Computed properties of ZrTiFe2H2 (Amm2)

The starting structure is that of ZrNiH (Cmcm), with half of the Zr replaced by Ti and Ni replaced by Fe in one ordered arrangement.

We optimised the atoms and lattice with plane-wave PBE, keeping the symmetry. For comparison we relaxed it with the machine-learned potential MACE-MPA-0.

Computing times, on virtual CPUs of a shared Intel Xeon (Granite Rapids) server
Method | k-points | One run
PBE | 9×13×13 | 45 s on 16 CPUs
r2SCAN | 9×13×13 | 3.5 min on 4 CPUs
MACE-MPA-0 | n/a | under 1 s on 1 CPU
One run is the wall time to compute the 6-atom cell from scratch, at fixed geometry with those k-points, plus any analysis of its bands, orbitals and charges, which differs between methods.

The density of states is a broadened average over interpolated bands, and can be 20% or more from the value at the Fermi level itself. The spins were started parallel, and another order may lie lower.

The crystal is orthorhombic (Amm2). Its primitive cell in JSON:
{"lattice_angstrom": [[4.1938, 0.0, 0.0], [0.0, 1.4974, 5.0165], [0.0, -1.4974, 5.0165]], "species": ["H", "H", "Ti", "Fe", "Fe", "Zr"], "fractional": [[0.5, 0.1738, 0.1738], [0.0, 0.8269, 0.8269], [0.5, 0.8645, 0.8645], [0.5, 0.5799, 0.5799], [0.0, 0.4133, 0.4133], [0.0, 0.1416, 0.1416]]}

At 0 K, MACE-MPA-0 finds no imaginary vibration in a supercell of 48 atoms.

Property | PBE | MACE-MPA-0
Formation energy (eV/atom) | −0.196 | −0.246
Spin moment per atom (μB) | 0.09 | n/a
Volume per atom (Å³) | 10.50 | 10.39
Bulk modulus (GPa) | n/a | 151
Density of states at E_F (states/eV per atom) | 0.76 | n/a

It has no band gap in PBE.